Relaxed structures: ZrVPt6

One point defect at a time was put into ZrVPt6: V vacancy; Zr vacancy; Pt vacancy (next to 8 Pt, 2 V and 2 Zr). The perfect cell has 32 atoms. Its lattice was held, and the atoms relaxed.

ZrVPt6 (P4/mmm), spin-polarized, relaxed in r2SCAN+D3(BJ):
{"group": "P4/mmm", "cell": {"a": 3.947, "c": 7.889}, "sites": [["Pt", "1c", 0.5, 0.5, 0], ["Pt", "1d", 0.5, 0.5, 0.5], ["Pt", "4i", 0, 0.5, 0.2564], ["V", "1b", 0, 0, 0.5], ["Zr", "1a", 0, 0, 0]]}

A neutral V vacancy in ZrVPt6 (P4/mmm), 32-atom cell, spin-polarized, relaxed in r2SCAN:
{"group": "I4/mmm", "cell": {"a": 7.933, "c": 15.854}, "sites": [["Pt", "8f", 0.25, 0.25, 0.25], ["Pt", "8h", 0.2479, 0.2479, 0.5], ["Pt", "16n", 0, 0.2498, 0.3783], ["Pt", "16n", 0, 0.251, 0.1204], ["V", "2b", 0, 0, 0.5], ["V", "4c", 0, 0.5, 0], ["Zr", "4d", 0, 0.5, 0.25], ["Zr", "4e", 0, 0, 0.2477]]}

A neutral V vacancy in ZrVPt6 (P4/mmm), 32-atom cell, spin-polarized, relaxed in PBEsol:
{"group": "I4/mmm", "cell": {"a": 7.868, "c": 15.768}, "sites": [["Pt", "8f", 0.25, 0.25, 0.25], ["Pt", "8h", 0.2466, 0.2466, 0.5], ["Pt", "16n", 0, 0.2486, 0.3794], ["Pt", "16n", 0, 0.252, 0.1201], ["V", "2b", 0, 0, 0.5], ["V", "4c", 0, 0.5, 0], ["Zr", "4d", 0, 0.5, 0.25], ["Zr", "4e", 0, 0, 0.2472]]}

A neutral V vacancy in ZrVPt6 (P4/mmm), 32-atom cell, spin-polarized, relaxed in r2SCAN+D3(BJ):
{"group": "I4/mmm", "cell": {"a": 7.894, "c": 15.778}, "sites": [["Pt", "8f", 0.25, 0.25, 0.25], ["Pt", "8h", 0.2482, 0.2482, 0.5], ["Pt", "16n", 0, 0.2499, 0.3784], ["Pt", "16n", 0, 0.2506, 0.1203], ["V", "2b", 0, 0, 0.5], ["V", "4c", 0, 0.5, 0], ["Zr", "4d", 0, 0.5, 0.25], ["Zr", "4e", 0, 0, 0.2478]]}

A neutral Zr vacancy in ZrVPt6 (P4/mmm), 32-atom cell, spin-polarized, relaxed in r2SCAN:
{"group": "I4/mmm", "cell": {"a": 7.933, "c": 15.854}, "sites": [["Pt", "8f", 0.25, 0.25, 0.25], ["Pt", "8h", 0.2458, 0.2458, 0], ["Pt", "16n", 0, 0.2486, 0.1285], ["Pt", "16n", 0, 0.25, 0.3715], ["V", "4d", 0, 0.5, 0.25], ["V", "4e", 0, 0, 0.2479], ["Zr", "2b", 0, 0, 0.5], ["Zr", "4c", 0, 0.5, 0]]}

A neutral Zr vacancy in ZrVPt6 (P4/mmm), 32-atom cell, spin-polarized, relaxed in PBEsol:
{"group": "I4/mmm", "cell": {"a": 7.868, "c": 15.768}, "sites": [["Pt", "8f", 0.25, 0.25, 0.25], ["Pt", "8h", 0.2459, 0.2459, 0], ["Pt", "16n", 0, 0.2494, 0.1296], ["Pt", "16n", 0, 0.2498, 0.3705], ["V", "4d", 0, 0.5, 0.25], ["V", "4e", 0, 0, 0.2476], ["Zr", "2b", 0, 0, 0.5], ["Zr", "4c", 0, 0.5, 0]]}

A neutral Zr vacancy in ZrVPt6 (P4/mmm), 32-atom cell, spin-polarized, relaxed in r2SCAN+D3(BJ):
{"group": "I4/mmm", "cell": {"a": 7.894, "c": 15.778}, "sites": [["Pt", "8f", 0.25, 0.25, 0.25], ["Pt", "8h", 0.2454, 0.2454, 0], ["Pt", "16n", 0, 0.2482, 0.1283], ["Pt", "16n", 0, 0.2501, 0.3715], ["V", "4d", 0, 0.5, 0.25], ["V", "4e", 0, 0, 0.2481], ["Zr", "2b", 0, 0, 0.5], ["Zr", "4c", 0, 0.5, 0]]}

A neutral Pt vacancy (next to 8 Pt, 2 V and 2 Zr) in ZrVPt6 (P4/mmm), 32-atom cell, spin-polarized, relaxed in r2SCAN:
{"group": "Imm2", "cell": {"a": 7.933, "b": 7.933, "c": 15.854}, "sites": [["Pt", "2a", 0, 0, 0.1234], ["Pt", "2a", 0, 0, 0.6201], ["Pt", "2a", 0, 0, 0.8767], ["Pt", "2b", 0, 0.5, 0.1186], ["Pt", "2b", 0, 0.5, 0.378], ["Pt", "2b", 0, 0.5, 0.6256], ["Pt", "2b", 0, 0.5, 0.8797], ["Pt", "4d", 0, 0.247, 0.9993], ["Pt", "4d", 0, 0.2475, 0.4982], ["Pt", "4d", 0, 0.2486, 0.251], ["Pt", "4d", 0, 0.25, 0.7505], ["Pt", "8e", 0.2471, 0.2468, 0.3782], ["Pt", "8e", 0.2498, 0.2502, 0.6218], ["V", "4c", 0.2418, 0, 0.4967], ["V", "4c", 0.2493, 0, 0.0006], ["Zr", "4c", 0.2438, 0, 0.254], ["Zr", "4c", 0.2498, 0.5, 0.2492]]}

A neutral Pt vacancy (next to 8 Pt, 2 V and 2 Zr) in ZrVPt6 (P4/mmm), 32-atom cell, spin-polarized, relaxed in PBEsol:
{"group": "Imm2", "cell": {"a": 7.868, "b": 7.868, "c": 15.768}, "sites": [["Pt", "2a", 0, 0, 0.1172], ["Pt", "2a", 0, 0, 0.3795], ["Pt", "2a", 0, 0, 0.623], ["Pt", "2a", 0, 0, 0.8806], ["Pt", "2b", 0, 0.5, 0.1232], ["Pt", "2b", 0, 0.5, 0.6201], ["Pt", "2b", 0, 0.5, 0.8773], ["Pt", "4d", 0, 0.249, 0.7503], ["Pt", "4d", 0, 0.2501, 0.2507], ["Pt", "4d", 0, 0.2541, 0.9995], ["Pt", "4d", 0, 0.2569, 0.4979], ["Pt", "8e", 0.2478, 0.2531, 0.3791], ["Pt", "8e", 0.2498, 0.2497, 0.6209], ["V", "4c", 0.2424, 0.5, 0.4974], ["V", "4c", 0.2497, 0.5, 0.0007], ["Zr", "4c", 0.2432, 0.5, 0.2541], ["Zr", "4c", 0.2496, 0.5, 0.7495]]}

A neutral Pt vacancy (next to 8 Pt, 2 V and 2 Zr) in ZrVPt6 (P4/mmm), 32-atom cell, spin-polarized, relaxed in r2SCAN+D3(BJ):
{"group": "Imm2", "cell": {"a": 7.894, "b": 7.894, "c": 15.778}, "sites": [["Pt", "2a", 0, 0, 0.1232], ["Pt", "2a", 0, 0, 0.6204], ["Pt", "2a", 0, 0, 0.8768], ["Pt", "2b", 0, 0.5, 0.1187], ["Pt", "2b", 0, 0.5, 0.3782], ["Pt", "2b", 0, 0.5, 0.6252], ["Pt", "2b", 0, 0.5, 0.8797], ["Pt", "4d", 0, 0.2466, 0.4981], ["Pt", "4d", 0, 0.2472, 0.9993], ["Pt", "4d", 0, 0.2485, 0.2511], ["Pt", "4d", 0, 0.2502, 0.7505], ["Pt", "8e", 0.247, 0.2465, 0.3782], ["Pt", "8e", 0.2498, 0.2502, 0.6217], ["V", "4c", 0.2416, 0, 0.4966], ["V", "4c", 0.2495, 0, 0.0006], ["Zr", "4c", 0.2434, 0, 0.2541], ["Zr", "4c", 0.2498, 0.5, 0.2492]]}
